AgCoAl3 (R3m)

This crystal was built from AgCuAl3 (R3m; itself made from Al by substitution) by replacing Cu by Co.

Structure relaxed by PBE in the program VASP.

Computing times, on virtual CPUs of a shared server
Method | k-points | One run
PBE (VASP) | 14×14×14 | 5.8 min on 2 CPUs
One run is the wall time to compute the 5-atom cell from scratch, at fixed geometry with those k-points, plus any analysis of its bands, orbitals and charges, which differs between methods.

The plasma energy is the unscreened one, from the bands' slopes on the Fermi surface, which was sampled on a fine grid of its own, and not on the k-mesh. It is not the plasmon's energy, which is shifted by transitions between bands. Among metals that have been measured, Drude fits to optical data mostly come within 10% of such values for simple and noble metals. They are up to about 40% lower for transition metals and their compounds, and lower still for strongly correlated ones. The mean over directions is a root mean square. Bulk AgCoAl3 was computed with parallel spins. At its relaxed geometry under PBE, one antiparallel start ends about 45 meV per magnetic atom higher, and no other order was tried.

The crystal is trigonal (R3m). Its primitive cell in extended XYZ format, in Å:
5
Lattice="-2.8392 0 0 1.4196 -2.4588 0 1.4196 0.8196 10.9683" pbc="T T T"
Al 0 0 0.083
Al -1.42 -0.82 2.447
Al 1.42 -0.82 8.73
Co 0 -1.639 4.228
Ag 0 0 6.449

Method | Formation energy (eV/atom) | Spin moment per atom (μB) | Volume per atom (Å³) | Drude plasma energy (mean over directions), in eV
PBE | 0.034 | 0.20 | 15.31 | 6.14

It has no band gap in PBE.

In PBE it is unstable against its elements.